Relaxed structures: WGeSi

In WGeSi, one W atom in 9 was replaced by Ti, Cr or Mn. All runs used one cell of 27 atoms, in which the atoms and the lattice relaxed.

Ti substituting for W in WGeSi (I4mm), 1 in 9, relaxed in PBE (Quantum ESPRESSO):
{"group": "I4mm", "cell": {"a": 9.861, "c": 8.107}, "sites": [["Ge", "2a", 0, 0, 0.6703], ["Ge", "8c", 0.1659, 0.1659, 0.1645], ["Ge", "8d", 0, 0.3327, 0.6655], ["Si", "2a", 0, 0, 0.3398], ["Si", "8c", 0.1683, 0.1683, 0.8379], ["Si", "8d", 0, 0.3325, 0.3377], ["Ti", "2a", 0, 0, 0.9975], ["W", "8c", 0.167, 0.167, 0.4965], ["W", "8d", 0, 0.3342, 0.996]]}

Cr substituting for W in WGeSi (I4mm), 1 in 9, relaxed in PBE (Quantum ESPRESSO):
{"group": "I4mm", "cell": {"a": 9.825, "c": 8.055}, "sites": [["Cr", "2a", 0, 0, 0.995], ["Ge", "2a", 0, 0, 0.6705], ["Ge", "8c", 0.1641, 0.1641, 0.1636], ["Ge", "8d", 0, 0.3331, 0.6656], ["Si", "2a", 0, 0, 0.3392], ["Si", "8c", 0.1653, 0.1653, 0.8394], ["Si", "8d", 0, 0.333, 0.3376], ["W", "8c", 0.1663, 0.1663, 0.4964], ["W", "8d", 0, 0.3329, 0.9962]]}

Mn substituting for W in WGeSi (I4mm), 1 in 9, spin-polarized, relaxed in PBE (Quantum ESPRESSO):
{"group": "I4mm", "cell": {"a": 9.828, "c": 8.057}, "sites": [["Ge", "2a", 0, 0, 0.6706], ["Ge", "8c", 0.1641, 0.1641, 0.163], ["Ge", "8d", 0, 0.333, 0.6661], ["Mn", "2a", 0, 0, 0.9938], ["Si", "2a", 0, 0, 0.3408], ["Si", "8c", 0.1656, 0.1656, 0.8401], ["Si", "8d", 0, 0.3329, 0.3368], ["W", "8c", 0.1659, 0.1659, 0.4963], ["W", "8d", 0, 0.3342, 0.9964]]}
